Relaxed structures: Sn4Sb3Te

In Sn4Sb3Te, one Te atom in 4 was replaced by Se or I. All runs used one cell of 32 atoms, in which the atoms and the lattice relaxed.

Sn4Sb3Te (Cmmm), relaxed in HSE06:
{"group": "Cmmm", "cell": {"a": 8.74, "b": 12.333, "c": 4.326}, "sites": [["Sb", "2c", 0, 0.5, 0.5], ["Sb", "4e", 0.25, 0.25, 0], ["Sn", "4g", 0.2415, 0.5, 0], ["Sn", "4j", 0, 0.2544, 0.5], ["Te", "2d", 0, 0, 0.5]]}

Sn4Sb3Te (Cmmm), relaxed in HSE03:
{"group": "Cmmm", "cell": {"a": 8.751, "b": 12.35, "c": 4.335}, "sites": [["Sb", "2c", 0, 0.5, 0.5], ["Sb", "4e", 0.25, 0.25, 0], ["Sn", "4g", 0.2415, 0.5, 0], ["Sn", "4j", 0, 0.2543, 0.5], ["Te", "2d", 0, 0, 0.5]]}

Se substituting for Te in Sn4Sb3Te (Cmmm), 1 in 4, relaxed in r2SCAN:
{"group": "Fmmm", "cell": {"a": 8.669, "b": 17.47, "c": 24.694}, "sites": [["Sb", "8h", 0, 0.2472, 0], ["Sb", "8i", 0, 0, 0.2512], ["Sb", "32p", 0.2493, 0.1248, 0.3751], ["Se", "4b", 0, 0, 0.5], ["Sn", "8i", 0, 0, 0.1278], ["Sn", "8i", 0, 0, 0.3762], ["Sn", "16k", 0.25, 0.1204, 0.25], ["Sn", "16m", 0, 0.2495, 0.1224], ["Sn", "16o", 0.2412, 0.1267, 0.5], ["Te", "4a", 0, 0, 0], ["Te", "8c", 0, 0.25, 0.25]]}

Se substituting for Te in Sn4Sb3Te (Cmmm), 1 in 4, relaxed in PBEsol:
{"group": "Fmmm", "cell": {"a": 8.612, "b": 17.285, "c": 24.43}, "sites": [["Sb", "8h", 0, 0.2462, 0], ["Sb", "8i", 0, 0, 0.2516], ["Sb", "32p", 0.2494, 0.1248, 0.3751], ["Se", "4b", 0, 0, 0.5], ["Sn", "8i", 0, 0, 0.1276], ["Sn", "8i", 0, 0, 0.3769], ["Sn", "16k", 0.25, 0.1208, 0.25], ["Sn", "16m", 0, 0.2496, 0.1227], ["Sn", "16o", 0.2397, 0.1262, 0.5], ["Te", "4a", 0, 0, 0], ["Te", "8c", 0, 0.25, 0.25]]}

Se substituting for Te in Sn4Sb3Te (Cmmm), 1 in 4, relaxed in HSE06:
{"group": "Fmmm", "cell": {"a": 8.631, "b": 17.4, "c": 24.598}, "sites": [["Sb", "8h", 0, 0.2469, 0], ["Sb", "8i", 0, 0, 0.2513], ["Sb", "32p", 0.2494, 0.1248, 0.3751], ["Se", "4b", 0, 0, 0.5], ["Sn", "8i", 0, 0, 0.1279], ["Sn", "8i", 0, 0, 0.3764], ["Sn", "16k", 0.25, 0.1205, 0.25], ["Sn", "16m", 0, 0.2495, 0.1224], ["Sn", "16o", 0.2406, 0.1266, 0.5], ["Te", "4a", 0, 0, 0], ["Te", "8c", 0, 0.25, 0.25]]}

Se substituting for Te in Sn4Sb3Te (Cmmm), 1 in 4, relaxed in HSE03:
{"group": "Fmmm", "cell": {"a": 8.648, "b": 17.423, "c": 24.632}, "sites": [["Sb", "8h", 0, 0.2468, 0], ["Sb", "8i", 0, 0, 0.2513], ["Sb", "32p", 0.2494, 0.1248, 0.3751], ["Se", "4b", 0, 0, 0.5], ["Sn", "8i", 0, 0, 0.1278], ["Sn", "8i", 0, 0, 0.3764], ["Sn", "16k", 0.25, 0.1206, 0.25], ["Sn", "16m", 0, 0.2495, 0.1224], ["Sn", "16o", 0.2406, 0.1265, 0.5], ["Te", "4a", 0, 0, 0], ["Te", "8c", 0, 0.25, 0.25]]}

I substituting for Te in Sn4Sb3Te (Cmmm), 1 in 4, relaxed in r2SCAN:
{"group": "Fmmm", "cell": {"a": 8.738, "b": 17.592, "c": 24.892}, "sites": [["I", "4b", 0, 0, 0.5], ["Sb", "8h", 0, 0.2455, 0.5], ["Sb", "8i", 0, 0, 0.2482], ["Sb", "32p", 0.2494, 0.1249, 0.3749], ["Sn", "8i", 0, 0, 0.126], ["Sn", "8i", 0, 0, 0.3667], ["Sn", "16k", 0.25, 0.121, 0.25], ["Sn", "16m", 0, 0.2499, 0.3769], ["Sn", "16o", 0.2365, 0.1335, 0], ["Te", "4a", 0, 0, 0], ["Te", "8c", 0, 0.25, 0.25]]}

I substituting for Te in Sn4Sb3Te (Cmmm), 1 in 4, relaxed in PBEsol:
{"group": "Fmmm", "cell": {"a": 8.669, "b": 17.417, "c": 24.599}, "sites": [["I", "4a", 0, 0, 0], ["Sb", "8h", 0, 0.2449, 0], ["Sb", "8i", 0, 0, 0.2519], ["Sb", "32p", 0.2494, 0.1249, 0.1251], ["Sn", "8i", 0, 0, 0.1323], ["Sn", "8i", 0, 0, 0.3741], ["Sn", "16k", 0.25, 0.1213, 0.25], ["Sn", "16m", 0, 0.2498, 0.3767], ["Sn", "16o", 0.2366, 0.1328, 0.5], ["Te", "4b", 0, 0, 0.5], ["Te", "8c", 0, 0.25, 0.25]]}

I substituting for Te in Sn4Sb3Te (Cmmm), 1 in 4, relaxed in HSE06:
{"group": "Fmmm", "cell": {"a": 8.697, "b": 17.523, "c": 24.8}, "sites": [["I", "4a", 0, 0, 0], ["Sb", "8h", 0, 0.2452, 0], ["Sb", "8i", 0, 0, 0.2519], ["Sb", "32p", 0.2493, 0.1248, 0.1251], ["Sn", "8i", 0, 0, 0.1334], ["Sn", "8i", 0, 0, 0.3742], ["Sn", "16k", 0.25, 0.1212, 0.25], ["Sn", "16m", 0, 0.25, 0.1231], ["Sn", "16o", 0.2362, 0.1334, 0.5], ["Te", "4b", 0, 0, 0.5], ["Te", "8c", 0, 0.25, 0.25]]}

I substituting for Te in Sn4Sb3Te (Cmmm), 1 in 4, relaxed in HSE03:
{"group": "Fmmm", "cell": {"a": 8.713, "b": 17.551, "c": 24.832}, "sites": [["I", "4b", 0, 0, 0.5], ["Sb", "8h", 0, 0.2452, 0.5], ["Sb", "8i", 0, 0, 0.2481], ["Sb", "32p", 0.2493, 0.1248, 0.3749], ["Sn", "8i", 0, 0, 0.1258], ["Sn", "8i", 0, 0, 0.3667], ["Sn", "16k", 0.25, 0.1212, 0.25], ["Sn", "16m", 0, 0.25, 0.1231], ["Sn", "16o", 0.2362, 0.1333, 0], ["Te", "4a", 0, 0, 0], ["Te", "8c", 0, 0.25, 0.25]]}
